Relaxed structures: Ta2Nb3As5

In Ta2Nb3As5, every As atom was replaced by C or P. Each began in the structure of Ta2Nb3As5, and the atoms and the lattice relaxed within its symmetry.

Ta2Nb3P5 (C2/m), held on the lattice of Ta2Nb3As5, relaxed in r2SCAN:
{"group": "C2/m", "cell": {"a": 12.609, "b": 3.428, "c": 9.404, "beta": 112.17}, "sites": [["Nb", "2d", 0, 0.5, 0.5], ["Nb", "4i", 0.0915, 0, 0.8545], ["P", "2b", 0, 0.5, 0], ["P", "4i", 0.09, 0, 0.3747], ["P", "4i", 0.1865, 0.5, 0.7489], ["Ta", "4i", 0.1572, 0.5, 0.232]]}

Ta2Nb3P5 (C2/m), held on the lattice of Ta2Nb3As5, relaxed in PBEsol:
{"group": "C2/m", "cell": {"a": 12.624, "b": 3.372, "c": 9.282, "beta": 111.89}, "sites": [["Nb", "2d", 0, 0.5, 0.5], ["Nb", "4i", 0.087, 0, 0.8516], ["P", "2b", 0, 0.5, 0], ["P", "4i", 0.0954, 0, 0.3798], ["P", "4i", 0.1836, 0.5, 0.7446], ["Ta", "4i", 0.1599, 0.5, 0.2304]]}
